Relaxed structures: Ti3MoCo2Si3

Biaxial strain was applied to Ti3MoCo2Si3 in the (001) plane. Positive strain is tensile. Indices refer to the conventional cell of the ordered crystal (Amm2). The atoms and the rest of the lattice relaxed, so that the only stress is the imposed one.

Ti3MoCo2Si3 (Amm2), relaxed in PBEsol:
{"group": "Amm2", "cell": {"a": 3.417, "b": 10.743, "c": 6.515}, "sites": [["Co", "4d", 0, 0.1251, 0.129], ["Mo", "2a", 0, 0, 0.757], ["Si", "2b", 0.5, 0, 0.0308], ["Si", "4d", 0, 0.1736, 0.4869], ["Ti", "2b", 0.5, 0, 0.4164], ["Ti", "4e", 0.5, 0.2007, 0.782]]}

Ti3MoCo2Si3 (Amm2), relaxed in HSE06:
{"group": "Amm2", "cell": {"a": 3.422, "b": 10.738, "c": 6.518}, "sites": [["Co", "4d", 0, 0.1243, 0.1294], ["Mo", "2a", 0, 0, 0.756], ["Si", "2b", 0.5, 0, 0.0302], ["Si", "4d", 0, 0.1742, 0.4879], ["Ti", "2b", 0.5, 0, 0.4164], ["Ti", "4e", 0.5, 0.2016, 0.7813]]}

Ti3MoCo2Si3 (Amm2), -2% biaxial strain in the (001) plane, relaxed in r2SCAN:
{"group": "Amm2", "cell": {"a": 3.378, "b": 10.55, "c": 6.636}, "sites": [["Co", "4d", 0, 0.1249, 0.1326], ["Mo", "2a", 0, 0, 0.7576], ["Si", "2b", 0.5, 0, 0.0306], ["Si", "4d", 0, 0.1743, 0.4878], ["Ti", "2b", 0.5, 0, 0.4124], ["Ti", "4e", 0.5, 0.2013, 0.7793]]}

Ti3MoCo2Si3 (Amm2), -2% biaxial strain in the (001) plane, relaxed in PBEsol:
{"group": "Amm2", "cell": {"a": 3.349, "b": 10.528, "c": 6.612}, "sites": [["Co", "4d", 0, 0.1253, 0.1324], ["Mo", "2a", 0, 0, 0.7572], ["Si", "2b", 0.5, 0, 0.0306], ["Si", "4d", 0, 0.1742, 0.4875], ["Ti", "2b", 0.5, 0, 0.4125], ["Ti", "4e", 0.5, 0.2005, 0.7799]]}

Ti3MoCo2Si3 (Amm2), -2% biaxial strain in the (001) plane, relaxed in HSE06:
{"group": "Amm2", "cell": {"a": 3.354, "b": 10.523, "c": 6.613}, "sites": [["Co", "4d", 0, 0.1245, 0.1326], ["Mo", "2a", 0, 0, 0.7569], ["Si", "2b", 0.5, 0, 0.0308], ["Si", "4d", 0, 0.1747, 0.4883], ["Ti", "2b", 0.5, 0, 0.4131], ["Ti", "4e", 0.5, 0.2013, 0.7787]]}

Ti3MoCo2Si3 (Amm2), -1% biaxial strain in the (001) plane, relaxed in r2SCAN:
{"group": "Amm2", "cell": {"a": 3.412, "b": 10.657, "c": 6.587}, "sites": [["Co", "4d", 0, 0.1248, 0.131], ["Mo", "2a", 0, 0, 0.7575], ["Si", "2b", 0.5, 0, 0.0306], ["Si", "4d", 0, 0.174, 0.4875], ["Ti", "2b", 0.5, 0, 0.4142], ["Ti", "4e", 0.5, 0.2014, 0.7803]]}

Ti3MoCo2Si3 (Amm2), -1% biaxial strain in the (001) plane, relaxed in PBEsol:
{"group": "Amm2", "cell": {"a": 3.383, "b": 10.635, "c": 6.562}, "sites": [["Co", "4d", 0, 0.1252, 0.1307], ["Mo", "2a", 0, 0, 0.7571], ["Si", "2b", 0.5, 0, 0.0308], ["Si", "4d", 0, 0.1739, 0.4871], ["Ti", "2b", 0.5, 0, 0.4145], ["Ti", "4e", 0.5, 0.2005, 0.781]]}

Ti3MoCo2Si3 (Amm2), -1% biaxial strain in the (001) plane, relaxed in HSE06:
{"group": "Amm2", "cell": {"a": 3.388, "b": 10.63, "c": 6.564}, "sites": [["Co", "4d", 0, 0.1244, 0.131], ["Mo", "2a", 0, 0, 0.7565], ["Si", "2b", 0.5, 0, 0.0306], ["Si", "4d", 0, 0.1745, 0.4881], ["Ti", "2b", 0.5, 0, 0.4147], ["Ti", "4e", 0.5, 0.2015, 0.78]]}

Ti3MoCo2Si3 (Amm2), +1% biaxial strain in the (001) plane, relaxed in r2SCAN:
{"group": "Amm2", "cell": {"a": 3.481, "b": 10.873, "c": 6.494}, "sites": [["Co", "4d", 0, 0.1246, 0.1279], ["Mo", "2a", 0, 0, 0.7569], ["Si", "2b", 0.5, 0, 0.0302], ["Si", "4d", 0, 0.1736, 0.4871], ["Ti", "2b", 0.5, 0, 0.4179], ["Ti", "4e", 0.5, 0.2017, 0.7825]]}

Ti3MoCo2Si3 (Amm2), +1% biaxial strain in the (001) plane, relaxed in PBEsol:
{"group": "Amm2", "cell": {"a": 3.451, "b": 10.85, "c": 6.469}, "sites": [["Co", "4d", 0, 0.125, 0.1274], ["Mo", "2a", 0, 0, 0.7567], ["Si", "2b", 0.5, 0, 0.0307], ["Si", "4d", 0, 0.1734, 0.4867], ["Ti", "2b", 0.5, 0, 0.4183], ["Ti", "4e", 0.5, 0.2008, 0.783]]}

Ti3MoCo2Si3 (Amm2), +1% biaxial strain in the (001) plane, relaxed in HSE06:
{"group": "Amm2", "cell": {"a": 3.456, "b": 10.845, "c": 6.473}, "sites": [["Co", "4d", 0, 0.1242, 0.1279], ["Mo", "2a", 0, 0, 0.7555], ["Si", "2b", 0.5, 0, 0.0299], ["Si", "4d", 0, 0.174, 0.4877], ["Ti", "2b", 0.5, 0, 0.4183], ["Ti", "4e", 0.5, 0.2018, 0.7825]]}

Ti3MoCo2Si3 (Amm2), +2% biaxial strain in the (001) plane, relaxed in r2SCAN:
{"group": "Amm2", "cell": {"a": 3.515, "b": 10.98, "c": 6.45}, "sites": [["Co", "4d", 0, 0.1245, 0.1264], ["Mo", "2a", 0, 0, 0.7564], ["Si", "2b", 0.5, 0, 0.03], ["Si", "4d", 0, 0.1734, 0.4869], ["Ti", "2b", 0.5, 0, 0.4199], ["Ti", "4e", 0.5, 0.2019, 0.7836]]}

Ti3MoCo2Si3 (Amm2), +2% biaxial strain in the (001) plane, relaxed in PBEsol:
{"group": "Amm2", "cell": {"a": 3.485, "b": 10.957, "c": 6.425}, "sites": [["Co", "4d", 0, 0.1249, 0.1259], ["Mo", "2a", 0, 0, 0.7564], ["Si", "2b", 0.5, 0, 0.0305], ["Si", "4d", 0, 0.1732, 0.4865], ["Ti", "2b", 0.5, 0, 0.4202], ["Ti", "4e", 0.5, 0.201, 0.7841]]}

Ti3MoCo2Si3 (Amm2), +2% biaxial strain in the (001) plane, relaxed in HSE06:
{"group": "Amm2", "cell": {"a": 3.491, "b": 10.952, "c": 6.429}, "sites": [["Co", "4d", 0, 0.1242, 0.1264], ["Mo", "2a", 0, 0, 0.7548], ["Si", "2b", 0.5, 0, 0.0294], ["Si", "4d", 0, 0.1738, 0.4876], ["Ti", "2b", 0.5, 0, 0.4202], ["Ti", "4e", 0.5, 0.202, 0.7838]]}

Ti3MoCo2Si3 (Amm2), +2% biaxial strain in the (001) plane, other dimensions held, relaxed in r2SCAN:
{"group": "Amm2", "cell": {"a": 3.515, "b": 10.98, "c": 6.539}, "sites": [["Co", "4d", 0, 0.1244, 0.1273], ["Mo", "2a", 0, 0, 0.7569], ["Si", "2b", 0.5, 0, 0.0299], ["Si", "4d", 0, 0.1735, 0.4873], ["Ti", "2b", 0.5, 0, 0.4182], ["Ti", "4e", 0.5, 0.2014, 0.7829]]}

Ti3MoCo2Si3 (Amm2), +2% biaxial strain in the (001) plane, other dimensions held, relaxed in PBEsol:
{"group": "Amm2", "cell": {"a": 3.485, "b": 10.957, "c": 6.515}, "sites": [["Co", "4d", 0, 0.1247, 0.1268], ["Mo", "2a", 0, 0, 0.7568], ["Si", "2b", 0.5, 0, 0.0304], ["Si", "4d", 0, 0.1733, 0.4869], ["Ti", "2b", 0.5, 0, 0.4186], ["Ti", "4e", 0.5, 0.2006, 0.7834]]}

Ti3MoCo2Si3 (Amm2), +2% biaxial strain in the (001) plane, other dimensions held, relaxed in HSE06:
{"group": "Amm2", "cell": {"a": 3.491, "b": 10.952, "c": 6.518}, "sites": [["Co", "4d", 0, 0.124, 0.1273], ["Mo", "2a", 0, 0, 0.7553], ["Si", "2b", 0.5, 0, 0.0294], ["Si", "4d", 0, 0.1739, 0.488], ["Ti", "2b", 0.5, 0, 0.4187], ["Ti", "4e", 0.5, 0.2016, 0.7831]]}
